Relaxed structures: InAlN2

One point defect at a time was put into InAlN2: N vacancy (next to 4 In); Al vacancy (site 1 of 2); Al vacancy (site 2 of 2). The perfect cell has 32 atoms. Its lattice was held, and the atoms relaxed.

A neutral N vacancy (next to 4 In) in InAlN2 (P3m1), 32-atom cell, spin-polarized, relaxed in PBEsol (VASP):
{"group": "P3m1", "cell": {"a": 6.631, "c": 10.852}, "sites": [["Al", "1a", 0, 0, 0.7644], ["Al", "1b", "1/3", "2/3", 0.9871], ["Al", "3d", 0.3348, 0.1674, 0.9859], ["Al", "3d", 0.5002, 0.0003, 0.763], ["In", "1a", 0, 0, 0.23], ["In", "1b", "1/3", "2/3", 0.5143], ["In", "3d", 0.0012, 0.5006, 0.2399], ["In", "3d", 0.3089, 0.1544, 0.5115], ["N", "1a", 0, 0, 0.9391], ["N", "1b", "1/3", "2/3", 0.1601], ["N", "1b", "1/3", "2/3", 0.7156], ["N", "3d", 0.0001, 0.5001, 0.9374], ["N", "3d", 0.3334, 0.1667, 0.7159], ["N", "3d", 0.3376, 0.1688, 0.1597], ["N", "3d", 0.5023, 0.0046, 0.4381]]}

A neutral Al vacancy (site 2 of 2) in InAlN2 (P3m1), 32-atom cell, spin-polarized, relaxed in PBEsol (VASP):
{"group": "P3m1", "cell": {"a": 6.631, "c": 10.852}, "sites": [["Al", "1c", "2/3", "1/3", 0.7629], ["Al", "3d", 0.1679, 0.3358, 0.7644], ["Al", "3d", 0.5014, 0.0027, 0.9897], ["In", "1a", 0, 0, 0.5157], ["In", "1c", "2/3", "1/3", 0.2415], ["In", "3d", 0.0004, 0.5002, 0.5136], ["In", "3d", 0.1648, 0.3297, 0.2362], ["N", "1a", 0, 0, 0.1611], ["N", "1a", 0, 0, 0.718], ["N", "1c", "2/3", "1/3", 0.4358], ["N", "1c", "2/3", "1/3", 0.9381], ["N", "3d", 0.1664, 0.3327, 0.4344], ["N", "3d", 0.1922, 0.3843, 0.9335], ["N", "3d", 0.5012, 0.0023, 0.1628], ["N", "3d", 0.5013, 0.0025, 0.7119]]}
